Relaxed structures: Sn2Ge3Si3

In Sn2Ge3Si3, one Sn atom in 8 (next to 3 Si and 1 Sn) was replaced by Al, Sb or Bi. All runs used one cell of 32 atoms, in which the atoms and the lattice relaxed.

Al substituting for Sn (next to 3 Si and 1 Sn) in Sn2Ge3Si3 (P1), 1 in 8, relaxed in PBE:
32
Lattice="-6.8633 -6.1845 -0.0319 -5.6507 2.0643 -7.1051 8.0792 -2.0624 -7.0386" pbc="T T T"
Ge 0.646 -2.058 -13.257
Si 1.079 0.001 -11.919
Sn -3.244 -6.16 -11.385
Al -3.282 -2.06 -11.368
Si -2.514 -4.023 -10.115
Si -2.518 -0.094 -10.114
Si 4.368 -2.056 -10.008
Ge -0.104 -4.119 -9.732
Ge -0.106 -0.001 -9.739
Ge -6.224 -4.118 -8.48
Ge 0.643 -6.178 -8.435
Ge 0.648 -2.054 -8.442
Si -3.803 -4.126 -8.169
Si -3.807 -0.004 -8.164
Si 3.06 -2.093 -8.077
Sn -3.109 -6.179 -6.764
Sn -9.988 -4.123 -6.8
Sn -3.109 -2.064 -6.77
Sn 3.665 -4.122 -6.584
Ge -0.517 -6.168 -6.162
Ge -7.392 -4.121 -6.212
Ge -0.515 -2.084 -6.17
Si -7.007 -2.049 -4.876
Si -0.132 -0.003 -4.851
Si -0.032 -4.122 -4.821
Sn -4.454 -6.209 -4.315
Sn -4.462 -2.062 -4.333
Si -3.709 -4.125 -2.971
Ge -1.285 -4.124 -2.682
Ge -1.291 -0.002 -2.658
Ge -0.579 -2.069 -1.364
Si -5.021 -4.089 -1.041

Sb substituting for Sn (next to 3 Si and 1 Sn) in Sn2Ge3Si3 (P1), 1 in 8, relaxed in PBE:
32
Lattice="-6.8856 -6.2536 -0.0464 -5.6555 2.0558 -7.115 8.1167 -2.1141 -7.0904" pbc="T T T"
Ge 0.738 -2.143 -13.284
Si 1.087 -0.06 -11.96
Sn -3.244 -6.305 -11.474
Sb -3.233 -2.122 -11.456
Si -2.494 -4.228 -10.103
Si 4.391 -2.125 -10.067
Si -2.496 -0.017 -10.085
Ge -0.052 -4.188 -9.793
Ge -0.055 -0.042 -9.771
Ge 0.645 -6.292 -8.52
Ge -6.244 -4.213 -8.514
Ge 0.652 -2.122 -8.484
Si -3.821 -4.186 -8.175
Si 3.072 -2.088 -8.133
Si -3.815 -0.054 -8.15
Sn -3.105 -6.264 -6.813
Sn -10 -4.217 -6.835
Sn 3.806 -4.203 -6.84
Sn -3.117 -2.128 -6.779
Ge -0.495 -6.287 -6.225
Ge -7.401 -4.195 -6.227
Ge -0.504 -2.097 -6.199
Si -0.167 -4.201 -4.882
Si -7.023 -2.124 -4.89
Si -0.148 -0.025 -4.855
Sn -4.48 -6.249 -4.37
Sn -4.473 -2.093 -4.331
Si -3.718 -4.177 -3.002
Ge -1.285 -4.174 -2.663
Ge -1.294 -0.005 -2.664
Ge -0.582 -2.091 -1.385
Si -5.05 -4.191 -1.071

Bi substituting for Sn (next to 3 Si and 1 Sn) in Sn2Ge3Si3 (P1), 1 in 8, relaxed in PBE:
32
Lattice="-6.9076 -6.2699 -0.0483 -5.6717 2.0571 -7.1336 8.1376 -2.116 -7.1074" pbc="T T T"
Ge 0.747 -2.146 -13.325
Si 1.087 -0.057 -11.988
Sn -3.26 -6.327 -11.505
Bi -3.24 -2.132 -11.496
Si -2.485 -4.294 -10.091
Si 4.4 -2.133 -10.107
Si -2.479 0.026 -10.074
Ge -0.049 -4.209 -9.812
Ge -0.043 -0.031 -9.784
Ge 0.649 -6.308 -8.533
Ge -6.251 -4.217 -8.533
Ge 0.645 -2.131 -8.505
Si -3.826 -4.204 -8.178
Si 3.073 -2.096 -8.176
Si -3.823 -0.04 -8.162
Sn 3.847 -4.213 -6.913
Sn -3.134 -6.302 -6.83
Sn -10.023 -4.222 -6.843
Sn -3.132 -2.126 -6.802
Ge -0.523 -6.305 -6.246
Ge -7.419 -4.207 -6.243
Ge -0.523 -2.096 -6.217
Si -0.239 -4.21 -4.91
Si -7.045 -2.131 -4.903
Si -0.148 -0.025 -4.861
Sn -4.496 -6.263 -4.379
Sn -4.488 -2.101 -4.348
Si -3.738 -4.188 -3.018
Ge -1.305 -4.18 -2.668
Ge -1.303 0 -2.67
Ge -0.576 -2.09 -1.395
Si -5.062 -4.211 -1.084
